Relaxed structures: SrZnInGa2

In SrZnInGa2, a fraction x of the Ga atoms was replaced by Cd. Every composition used one cell of 10 atoms with 4 of these sites, and the atoms and the lattice relaxed.

SrZnInGa2 (C2), relaxed in r2SCAN (our DFT code):
{"group": "C2", "cell": {"a": 6.283, "b": 11.275, "c": 4.435, "beta": 134.86}, "sites": [["Ga", "2a", 0, 0.3917, 0], ["Ga", "2b", 0, 0.2478, 0.5], ["In", "2b", 0, 0.7487, 0.5], ["Sr", "2a", 0, 0.0014, 0], ["Zn", "2a", 0, 0.6119, 0]]}

SrZnInGa2 (C2), relaxed in PBEsol (our DFT code):
{"group": "C2", "cell": {"a": 6.234, "b": 11.176, "c": 4.405, "beta": 134.9}, "sites": [["Ga", "2a", 0, 0.3924, 0], ["Ga", "2b", 0, 0.2477, 0.5], ["In", "2b", 0, 0.7485, 0.5], ["Sr", "2a", 0, 0.0007, 0], ["Zn", "2a", 0, 0.6122, 0]]}

SrZnInGa2 (C2), relaxed in r2SCAN+rVV10+SOC (our DFT code):
{"group": "C2", "cell": {"a": 6.241, "b": 11.232, "c": 4.405, "beta": 134.88}, "sites": [["Ga", "2a", 0, 0.392, 0], ["Ga", "2b", 0, 0.2478, 0.5], ["In", "2b", 0, 0.7486, 0.5], ["Sr", "2a", 0, 0.0012, 0], ["Zn", "2a", 0, 0.6118, 0]]}

SrZnInGa2 (C2), relaxed in OFR2 (VASP):
{"group": "C2", "cell": {"a": 6.215, "b": 11.169, "c": 4.387, "beta": 134.88}, "sites": [["Ga", "2a", 0, 0.392, 0], ["Ga", "2b", 0, 0.2477, 0.5], ["In", "2b", 0, 0.7488, 0.5], ["Sr", "2a", 0, 0.0011, 0], ["Zn", "2a", 0, 0.6119, 0]]}

SrZnInGa2 (C2), relaxed in HSE06 (our DFT code):
{"group": "C2", "cell": {"a": 6.271, "b": 11.523, "c": 4.42, "beta": 134.77}, "sites": [["Ga", "2a", 0, 0.6084, 0], ["Ga", "2b", 0, 0.7514, 0.5], ["In", "2b", 0, 0.2505, 0.5], ["Sr", "2a", 0, 0.998, 0], ["Zn", "2a", 0, 0.3903, 0]]}

Sr2Zn2In2CdGa3 (C2), relaxed in PBEsol (our DFT code):
{"group": "C2", "cell": {"a": 6.29, "b": 11.327, "c": 6.328, "beta": 90.0}, "sites": [["Cd", "2a", 0, 0.3893, 0], ["Ga", "2b", 0, 0.8949, 0.5], ["Ga", "4c", 0.2434, 0.7456, 0.2622], ["In", "4c", 0.2437, 0.7463, 0.738], ["Sr", "2a", 0, 0.0045, 0], ["Sr", "2b", 0, 0.4998, 0.5], ["Zn", "2a", 0, 0.6189, 0], ["Zn", "2b", 0, 0.1118, 0.5]]}

Sr2Zn2In2CdGa3 (C2), relaxed in OFR2 (VASP):
{"group": "C2", "cell": {"a": 6.28, "b": 11.289, "c": 6.323, "beta": 90.01}, "sites": [["Cd", "2a", 0, 0.6113, 0], ["Ga", "2b", 0, 0.1055, 0.5], ["Ga", "4c", 0.243, 0.2542, 0.7367], ["In", "4c", 0.2434, 0.2537, 0.2629], ["Sr", "2a", 0, 0.9954, 0], ["Sr", "2b", 0, 0.5003, 0.5], ["Zn", "2a", 0, 0.3804, 0], ["Zn", "2b", 0, 0.8884, 0.5]]}

SrZnInCdGa (C2), relaxed in r2SCAN (our DFT code):
{"group": "C2", "cell": {"a": 6.275, "b": 12.012, "c": 4.439, "beta": 134.93}, "sites": [["Cd", "2a", 0, 0.6048, 0], ["Ga", "2b", 0, 0.259, 0.5], ["In", "2b", 0, 0.7553, 0.5], ["Sr", "2a", 0, 0.994, 0], ["Zn", "2a", 0, 0.3854, 0]]}

SrZnInCdGa (C2), relaxed in PBEsol (our DFT code):
{"group": "C2", "cell": {"a": 6.21, "b": 11.938, "c": 4.394, "beta": 134.94}, "sites": [["Cd", "2a", 0, 0.3954, 0], ["Ga", "2b", 0, 0.2412, 0.5], ["In", "2b", 0, 0.7448, 0.5], ["Sr", "2a", 0, 0.0064, 0], ["Zn", "2a", 0, 0.6136, 0]]}

SrZnInCdGa (C2), relaxed in r2SCAN+rVV10+SOC (our DFT code):
{"group": "C2", "cell": {"a": 6.234, "b": 11.94, "c": 4.41, "beta": 134.93}, "sites": [["Cd", "2a", 0, 0.6047, 0], ["Ga", "2b", 0, 0.2589, 0.5], ["In", "2b", 0, 0.7553, 0.5], ["Sr", "2a", 0, 0.9941, 0], ["Zn", "2a", 0, 0.3855, 0]]}

SrZnInCdGa (C2), relaxed in OFR2 (VASP):
{"group": "C2", "cell": {"a": 6.215, "b": 11.916, "c": 4.397, "beta": 134.96}, "sites": [["Cd", "2a", 0, 0.3952, 0], ["Ga", "2b", 0, 0.2409, 0.5], ["In", "2b", 0, 0.7448, 0.5], ["Sr", "2a", 0, 0.0063, 0], ["Zn", "2a", 0, 0.6143, 0]]}

SrZnInCdGa (C2), relaxed in HSE06 (our DFT code):
{"group": "C2", "cell": {"a": 6.302, "b": 12.192, "c": 4.456, "beta": 134.92}, "sites": [["Cd", "2a", 0, 0.395, 0], ["Ga", "2b", 0, 0.2417, 0.5], ["In", "2b", 0, 0.7451, 0.5], ["Sr", "2a", 0, 0.0065, 0], ["Zn", "2a", 0, 0.6133, 0]]}

Sr2Zn2In2Cd3Ga (C2), relaxed in PBEsol (our DFT code):
{"group": "C2", "cell": {"a": 6.371, "b": 11.691, "c": 6.375, "beta": 90.25}, "sites": [["Cd", "2a", 0, 0.0064, 0], ["Cd", "4c", 0.2375, 0.3559, 0.7402], ["Ga", "2b", 0, 0.5104, 0.5], ["In", "2a", 0, 0.5059, 0], ["In", "2b", 0, 0.0052, 0.5], ["Sr", "4c", 0.2457, 0.7446, 0.7513], ["Zn", "4c", 0.2406, 0.634, 0.2596]]}

Sr2Zn2In2Cd3Ga (C2), relaxed in OFR2 (VASP):
{"group": "C2", "cell": {"a": 6.381, "b": 11.675, "c": 6.386, "beta": 90.23}, "sites": [["Cd", "2a", 0, 0.0066, 0], ["Cd", "4c", 0.2375, 0.3562, 0.74], ["Ga", "2b", 0, 0.5103, 0.5], ["In", "2a", 0, 0.5059, 0], ["In", "2b", 0, 0.0053, 0.5], ["Sr", "4c", 0.2459, 0.7448, 0.7511], ["Zn", "4c", 0.2396, 0.6334, 0.2605]]}

SrZnInCd2 (C2), relaxed in r2SCAN (our DFT code):
{"group": "C2", "cell": {"a": 6.462, "b": 11.966, "c": 4.568, "beta": 134.73}, "sites": [["Cd", "2a", 0, 0.6045, 0], ["Cd", "2b", 0, 0.7571, 0.5], ["In", "2b", 0, 0.2565, 0.5], ["Sr", "2a", 0, 0.9955, 0], ["Zn", "2a", 0, 0.385, 0]]}

SrZnInCd2 (C2), relaxed in PBEsol (our DFT code):
{"group": "C2", "cell": {"a": 6.379, "b": 11.9, "c": 4.506, "beta": 134.72}, "sites": [["Cd", "2a", 0, 0.6042, 0], ["Cd", "2b", 0, 0.7573, 0.5], ["In", "2b", 0, 0.256, 0.5], ["Sr", "2a", 0, 0.9951, 0], ["Zn", "2a", 0, 0.3859, 0]]}

SrZnInCd2 (C2), relaxed in r2SCAN+rVV10+SOC (our DFT code):
{"group": "C2", "cell": {"a": 6.403, "b": 11.919, "c": 4.526, "beta": 134.71}, "sites": [["Cd", "2a", 0, 0.6044, 0], ["Cd", "2b", 0, 0.757, 0.5], ["In", "2b", 0, 0.2562, 0.5], ["Sr", "2a", 0, 0.9955, 0], ["Zn", "2a", 0, 0.3854, 0]]}

SrZnInCd2 (C2), relaxed in OFR2 (VASP):
{"group": "C2", "cell": {"a": 6.389, "b": 11.882, "c": 4.515, "beta": 134.74}, "sites": [["Cd", "2a", 0, 0.6045, 0], ["Cd", "2b", 0, 0.7571, 0.5], ["In", "2b", 0, 0.2562, 0.5], ["Sr", "2a", 0, 0.9952, 0], ["Zn", "2a", 0, 0.3855, 0]]}

SrZnInCd2 (C2), relaxed in HSE06 (our DFT code):
{"group": "C2", "cell": {"a": 6.494, "b": 12.16, "c": 4.591, "beta": 134.76}, "sites": [["Cd", "2a", 0, 0.6045, 0], ["Cd", "2b", 0, 0.7567, 0.5], ["In", "2b", 0, 0.2561, 0.5], ["Sr", "2a", 0, 0.9951, 0], ["Zn", "2a", 0, 0.3861, 0]]}
